Relaxed structures: TiCo2Al

The amount of Nb in TiCo2Al was varied, by putting it in place of one Al atom in cells of 32 and 16 atoms. In each cell the atoms and the lattice relaxed.

TiCo2Al (Fm-3m), spin-polarized, relaxed in SOGGA (VASP):
{"group": "Fm-3m", "cell": {"a": 5.749}, "sites": [["Al", "4b", 0, 0, 0.5], ["Co", "8c", 0.25, 0.25, 0.25], ["Ti", "4a", 0, 0, 0]]}

TiCo2Al (Fm-3m), spin-polarized, relaxed in r2SCAN+rVV10 (our DFT code):
{"group": "Fm-3m", "cell": {"a": 5.786}, "sites": [["Al", "4b", 0, 0, 0.5], ["Co", "8c", 0.25, 0.25, 0.25], ["Ti", "4a", 0, 0, 0]]}

Nb substituting for Al in TiCo2Al (Fm-3m), 12.5% Nb, spin-polarized, relaxed in r2SCAN (our DFT code):
{"group": "Fm-3m", "cell": {"a": 11.695}, "sites": [["Al", "4a", 0, 0, 0], ["Al", "24d", 0, 0.25, 0.25], ["Co", "32f", 0.1241, 0.1241, 0.3759], ["Co", "32f", 0.1256, 0.1256, 0.1256], ["Nb", "4b", 0, 0, 0.5], ["Ti", "8c", 0.25, 0.25, 0.25], ["Ti", "24e", 0, 0, 0.2442]]}

Nb substituting for Al in TiCo2Al (Fm-3m), 12.5% Nb, spin-polarized, relaxed in PBEsol (our DFT code):
{"group": "Fm-3m", "cell": {"a": 11.604}, "sites": [["Al", "4a", 0, 0, 0], ["Al", "24d", 0, 0.25, 0.25], ["Co", "32f", 0.124, 0.124, 0.376], ["Co", "32f", 0.1257, 0.1257, 0.1257], ["Nb", "4b", 0, 0, 0.5], ["Ti", "8c", 0.25, 0.25, 0.25], ["Ti", "24e", 0, 0, 0.2444]]}

Nb substituting for Al in TiCo2Al (Fm-3m), 12.5% Nb, spin-polarized, relaxed in SOGGA (VASP):
{"group": "Fm-3m", "cell": {"a": 11.574}, "sites": [["Al", "4a", 0, 0, 0], ["Al", "24d", 0, 0.25, 0.25], ["Co", "32f", 0.124, 0.124, 0.376], ["Co", "32f", 0.1257, 0.1257, 0.1257], ["Nb", "4b", 0, 0, 0.5], ["Ti", "8c", 0.25, 0.25, 0.25], ["Ti", "24e", 0, 0, 0.2445]]}

Nb substituting for Al in TiCo2Al (Fm-3m), 12.5% Nb, spin-polarized, relaxed in r2SCAN+rVV10 (our DFT code):
{"group": "Fm-3m", "cell": {"a": 11.667}, "sites": [["Al", "4a", 0, 0, 0], ["Al", "24d", 0, 0.25, 0.25], ["Co", "32f", 0.1241, 0.1241, 0.3759], ["Co", "32f", 0.1256, 0.1256, 0.1256], ["Nb", "4b", 0, 0, 0.5], ["Ti", "8c", 0.25, 0.25, 0.25], ["Ti", "24e", 0, 0, 0.2442]]}

Nb substituting for Al in TiCo2Al (Fm-3m), 25% Nb, spin-polarized, relaxed in r2SCAN (our DFT code):
{"group": "Pm-3m", "cell": {"a": 5.897}, "sites": [["Al", "3d", 0, 0, 0.5], ["Co", "8g", 0.2516, 0.2516, 0.2516], ["Nb", "1b", 0.5, 0.5, 0.5], ["Ti", "1a", 0, 0, 0], ["Ti", "3c", 0, 0.5, 0.5]]}

Nb substituting for Al in TiCo2Al (Fm-3m), 25% Nb, spin-polarized, relaxed in PBEsol (our DFT code):
{"group": "Pm-3m", "cell": {"a": 5.834}, "sites": [["Al", "3d", 0, 0, 0.5], ["Co", "8g", 0.2507, 0.2507, 0.2507], ["Nb", "1b", 0.5, 0.5, 0.5], ["Ti", "1a", 0, 0, 0], ["Ti", "3c", 0, 0.5, 0.5]]}

Nb substituting for Al in TiCo2Al (Fm-3m), 25% Nb, spin-polarized, relaxed in SOGGA (VASP):
{"group": "Pm-3m", "cell": {"a": 5.818}, "sites": [["Al", "3d", 0, 0, 0.5], ["Co", "8g", 0.2508, 0.2508, 0.2508], ["Nb", "1b", 0.5, 0.5, 0.5], ["Ti", "1a", 0, 0, 0], ["Ti", "3c", 0, 0.5, 0.5]]}

Nb substituting for Al in TiCo2Al (Fm-3m), 25% Nb, spin-polarized, relaxed in r2SCAN+rVV10 (our DFT code):
{"group": "Pm-3m", "cell": {"a": 5.882}, "sites": [["Al", "3d", 0, 0, 0.5], ["Co", "8g", 0.2515, 0.2515, 0.2515], ["Nb", "1b", 0.5, 0.5, 0.5], ["Ti", "1a", 0, 0, 0], ["Ti", "3c", 0, 0.5, 0.5]]}
